Relaxed structures: Ca6VO8

One point defect at a time was put into Ca6VO8: O vacancy (5-fold site); Ca interstitial. The perfect cell has 30 atoms. Its lattice was held, and the atoms relaxed.

Ca6VO8 (I4/mmm), spin-polarized, relaxed in PBEsol:
{"group": "I4/mmm", "cell": {"a": 6.599, "c": 9.333}, "sites": [["Ca", "4c", 0, 0.5, 0], ["Ca", "8f", 0.25, 0.25, 0.25], ["O", "4d", 0, 0.5, 0.25], ["O", "4e", 0, 0, 0.2123], ["O", "8h", 0.2121, 0.2121, 0], ["V", "2a", 0, 0, 0]]}

A neutral O vacancy (5-fold site) in Ca6VO8 (I4/mmm), 30-atom cell, spin-polarized, relaxed in PBEsol:
{"group": "Amm2", "cell": {"a": 9.333, "b": 9.333, "c": 9.333}, "sites": [["Ca", "4c", 0.2369, 0, 0.2488], ["Ca", "4c", 0.2462, 0, 0.7498], ["Ca", "4d", 0, 0.2473, 0.7484], ["Ca", "4e", 0.5, 0.2386, 0.7515], ["Ca", "8f", 0.2518, 0.2484, 0.9991], ["O", "2a", 0, 0, 0.2207], ["O", "2a", 0, 0, 0.7787], ["O", "2b", 0.5, 0, 0.7263], ["O", "4c", 0.215, 0, 0.9996], ["O", "4c", 0.2918, 0, 0.4961], ["O", "4d", 0, 0.211, 0.9987], ["O", "4e", 0.5, 0.2149, 0.5002], ["O", "8f", 0.2513, 0.249, 0.249], ["V", "2a", 0, 0, 0.9978], ["V", "2b", 0.5, 0, 0.51]]}

A neutral Ca interstitial in Ca6VO8 (I4/mmm), 30-atom cell, spin-polarized, relaxed in PBEsol:
{"group": "P4/mmm", "cell": {"a": 6.599, "c": 9.333}, "sites": [["Ca", "1b", 0, 0, 0.5], ["Ca", "2e", 0, 0.5, 0.5], ["Ca", "2f", 0, 0.5, 0], ["Ca", "8r", 0.2529, 0.2529, 0.245], ["O", "2g", 0, 0, 0.2457], ["O", "2h", 0.5, 0.5, 0.2887], ["O", "4i", 0, 0.5, 0.2482], ["O", "4j", 0.2137, 0.2137, 0], ["O", "4k", 0.2612, 0.2612, 0.5], ["V", "1a", 0, 0, 0], ["V", "1d", 0.5, 0.5, 0.5]]}
